Relaxed structures: In5N2P3

A uniaxial stress strained In5N2P3 along [100]. Positive strain is tensile. Indices refer to the conventional cell of the ordered crystal (Imm2). The atoms and the rest of the lattice relaxed, so that the only stress is the imposed one.

In5N2P3 (Imm2), -0.75% uniaxial strain along [100], relaxed in PBEsol (VASP):
{"group": "Imm2", "cell": {"a": 3.854, "b": 19.789, "c": 5.449}, "sites": [["In", "2b", 0, 0.5, 0.9587], ["In", "4d", 0, 0.1137, 0.9621], ["In", "4d", 0, 0.2864, 0.0472], ["N", "4d", 0, 0.2086, 0.759], ["P", "2a", 0, 0, 0.7476], ["P", "4d", 0, 0.3869, 0.7536]]}

In5N2P3 (Imm2), -1.5% uniaxial strain along [100], relaxed in PBEsol (VASP):
{"group": "Imm2", "cell": {"a": 3.825, "b": 19.781, "c": 5.474}, "sites": [["In", "2a", 0, 0, 0.0422], ["In", "4d", 0, 0.2136, 0.9533], ["In", "4d", 0, 0.3864, 0.0384], ["N", "4d", 0, 0.2914, 0.2405], ["P", "2b", 0, 0.5, 0.2519], ["P", "4d", 0, 0.1131, 0.2457]]}

In5N2P3 (Imm2), -2.25% uniaxial strain along [100], relaxed in PBEsol (VASP):
{"group": "Imm2", "cell": {"a": 3.796, "b": 19.772, "c": 5.499}, "sites": [["In", "2a", 0, 0, 0.957], ["In", "4d", 0, 0.2136, 0.0462], ["In", "4d", 0, 0.3864, 0.9611], ["N", "4d", 0, 0.2915, 0.76], ["P", "2b", 0, 0.5, 0.7485], ["P", "4d", 0, 0.1132, 0.755]]}

In5N2P3 (Imm2), -2.25% uniaxial strain along [100], other dimensions held, relaxed in PBEsol (VASP):
{"group": "Imm2", "cell": {"a": 3.796, "b": 19.799, "c": 5.423}, "sites": [["In", "2a", 0, 0, 0.9556], ["In", "4d", 0, 0.2137, 0.0469], ["In", "4d", 0, 0.3864, 0.9602], ["N", "4d", 0, 0.2914, 0.7596], ["P", "2b", 0, 0.5, 0.7494], ["P", "4d", 0, 0.1132, 0.7557]]}
